Relaxed structures: Zn8S5Se3

The amount of P in Zn8S5Se3 was varied, by putting it in place of one S atom (site 1 of 5) in cells of 48 and 16 atoms. In each cell the atoms and the lattice relaxed.

P substituting for S (site 1 of 5) in Zn8S5Se3 (P3m1), 6.67% P, spin-polarized, relaxed in PBEsol (GPAW):
{"group": "P31m", "cell": {"a": 6.67, "c": 25.345}, "sites": [["P", "1a", 0, 0, 0.4061], ["S", "1a", 0, 0, 0.9114], ["S", "2b", "1/3", "2/3", 0.4056], ["S", "2b", "1/3", "2/3", 0.9114], ["S", "3c", 0, 0.3329, 0.1527], ["S", "3c", 0, 0.3346, 0.5279], ["S", "3c", 0, 0.6666, 0.0321], ["Se", "3c", 0, 0.3335, 0.7864], ["Se", "3c", 0, 0.6642, 0.2805], ["Se", "3c", 0, 0.6676, 0.655], ["Zn", "1a", 0, 0, 0.0033], ["Zn", "1a", 0, 0, 0.4961], ["Zn", "2b", "1/3", "2/3", 0.0032], ["Zn", "2b", "1/3", "2/3", 0.4975], ["Zn", "3c", 0, 0.3308, 0.2443], ["Zn", "3c", 0, 0.3333, 0.8827], ["Zn", "3c", 0, 0.3346, 0.6181], ["Zn", "3c", 0, 0.6664, 0.1239], ["Zn", "3c", 0, 0.6669, 0.7504], ["Zn", "3c", 0, 0.6719, 0.3782]]}

P substituting for S (site 1 of 5) in Zn8S5Se3 (P3m1), 20% P, relaxed in PBEsol (GPAW):
16
Lattice="3.8386 0 0 -1.9193 3.3243 0 0 0 25.5304" pbc="T T T"
S 0 0 2.258
Zn 0 2.216 2.991
Se 0 2.216 5.432
Zn 1.919 1.108 6.353
Se 1.919 1.108 8.769
Zn 0 2.216 9.716
S 0 2.216 11.993
Zn 0 0 12.812
P 0 0 15.129
Zn 1.919 1.108 15.961
Se 1.919 1.108 18.412
Zn 0 2.216 19.338
S 0 2.216 21.66
Zn 1.919 1.108 22.395
S 1.919 1.108 24.723
Zn 0 0 25.459
